Relaxed structures: ZrRh2Cu

One point defect at a time was put into ZrRh2Cu: Cu vacancy; Zr-on-Cu antisite; Zr vacancy. The perfect cell has 32 atoms. Its lattice was held, and the atoms relaxed.

ZrRh2Cu (Fm-3m), relaxed in PBEsol (our DFT code):
{"group": "Fm-3m", "cell": {"a": 6.177}, "sites": [["Cu", "4b", 0, 0, 0.5], ["Rh", "8c", 0.25, 0.25, 0.25], ["Zr", "4a", 0, 0, 0]]}

ZrRh2Cu (Fm-3m), relaxed in SOGGA (VASP):
{"group": "Fm-3m", "cell": {"a": 6.161}, "sites": [["Cu", "4b", 0, 0, 0.5], ["Rh", "8c", 0.25, 0.25, 0.25], ["Zr", "4a", 0, 0, 0]]}

A neutral Cu vacancy in ZrRh2Cu (Fm-3m), 32-atom cell, relaxed in r2SCAN (our DFT code):
{"group": "Fm-3m", "cell": {"a": 12.435}, "sites": [["Cu", "4a", 0, 0, 0], ["Cu", "24d", 0, 0.25, 0.25], ["Rh", "32f", 0.1245, 0.1245, 0.1245], ["Rh", "32f", 0.1253, 0.1253, 0.3747], ["Zr", "8c", 0.25, 0.25, 0.25], ["Zr", "24e", 0, 0, 0.2511]]}

A neutral Cu vacancy in ZrRh2Cu (Fm-3m), 32-atom cell, relaxed in PBEsol (our DFT code):
{"group": "Fm-3m", "cell": {"a": 12.355}, "sites": [["Cu", "4a", 0, 0, 0], ["Cu", "24d", 0, 0.25, 0.25], ["Rh", "32f", 0.1246, 0.1246, 0.1246], ["Rh", "32f", 0.125, 0.125, 0.375], ["Zr", "8c", 0.25, 0.25, 0.25], ["Zr", "24e", 0, 0, 0.2509]]}

A neutral Cu vacancy in ZrRh2Cu (Fm-3m), 32-atom cell, relaxed in SOGGA (VASP):
{"group": "Fm-3m", "cell": {"a": 12.321}, "sites": [["Cu", "4a", 0, 0, 0], ["Cu", "24d", 0, 0.25, 0.25], ["Rh", "32f", 0.1246, 0.1246, 0.1246], ["Rh", "32f", 0.1249, 0.1249, 0.3751], ["Zr", "8c", 0.25, 0.25, 0.25], ["Zr", "24e", 0, 0, 0.2508]]}

A neutral Zr-on-Cu antisite in ZrRh2Cu (Fm-3m), 32-atom cell, relaxed in r2SCAN (our DFT code):
{"group": "Fm-3m", "cell": {"a": 12.435}, "sites": [["Cu", "4a", 0, 0, 0], ["Cu", "24d", 0, 0.25, 0.25], ["Rh", "32f", 0.1242, 0.1242, 0.3758], ["Rh", "32f", 0.1267, 0.1267, 0.1267], ["Zr", "4b", 0, 0, 0.5], ["Zr", "8c", 0.25, 0.25, 0.25], ["Zr", "24e", 0, 0, 0.2404]]}

A neutral Zr-on-Cu antisite in ZrRh2Cu (Fm-3m), 32-atom cell, relaxed in PBEsol (our DFT code):
{"group": "Fm-3m", "cell": {"a": 12.355}, "sites": [["Cu", "4a", 0, 0, 0], ["Cu", "24d", 0, 0.25, 0.25], ["Rh", "32f", 0.1242, 0.1242, 0.3758], ["Rh", "32f", 0.1266, 0.1266, 0.1266], ["Zr", "4b", 0, 0, 0.5], ["Zr", "8c", 0.25, 0.25, 0.25], ["Zr", "24e", 0, 0, 0.2408]]}

A neutral Zr-on-Cu antisite in ZrRh2Cu (Fm-3m), 32-atom cell, relaxed in SOGGA (VASP):
{"group": "Fm-3m", "cell": {"a": 12.321}, "sites": [["Cu", "4a", 0, 0, 0], ["Cu", "24d", 0, 0.25, 0.25], ["Rh", "32f", 0.1244, 0.1244, 0.3756], ["Rh", "32f", 0.1266, 0.1266, 0.1266], ["Zr", "4b", 0, 0, 0.5], ["Zr", "8c", 0.25, 0.25, 0.25], ["Zr", "24e", 0, 0, 0.2409]]}

A neutral Zr vacancy in ZrRh2Cu (Fm-3m), 32-atom cell, relaxed in r2SCAN (our DFT code):
{"group": "Fm-3m", "cell": {"a": 12.435}, "sites": [["Cu", "8c", 0.25, 0.25, 0.25], ["Cu", "24e", 0, 0, 0.252], ["Rh", "32f", 0.1162, 0.1162, 0.1162], ["Rh", "32f", 0.1249, 0.1249, 0.3751], ["Zr", "4b", 0, 0, 0.5], ["Zr", "24d", 0, 0.25, 0.25]]}

A neutral Zr vacancy in ZrRh2Cu (Fm-3m), 32-atom cell, relaxed in PBEsol (our DFT code):
{"group": "Fm-3m", "cell": {"a": 12.355}, "sites": [["Cu", "8c", 0.25, 0.25, 0.25], ["Cu", "24e", 0, 0, 0.2526], ["Rh", "32f", 0.1157, 0.1157, 0.1157], ["Rh", "32f", 0.125, 0.125, 0.375], ["Zr", "4b", 0, 0, 0.5], ["Zr", "24d", 0, 0.25, 0.25]]}

A neutral Zr vacancy in ZrRh2Cu (Fm-3m), 32-atom cell, relaxed in SOGGA (VASP):
{"group": "Fm-3m", "cell": {"a": 12.321}, "sites": [["Cu", "8c", 0.25, 0.25, 0.25], ["Cu", "24e", 0, 0, 0.2527], ["Rh", "32f", 0.1155, 0.1155, 0.1155], ["Rh", "32f", 0.1249, 0.1249, 0.3751], ["Zr", "4b", 0, 0, 0.5], ["Zr", "24d", 0, 0.25, 0.25]]}
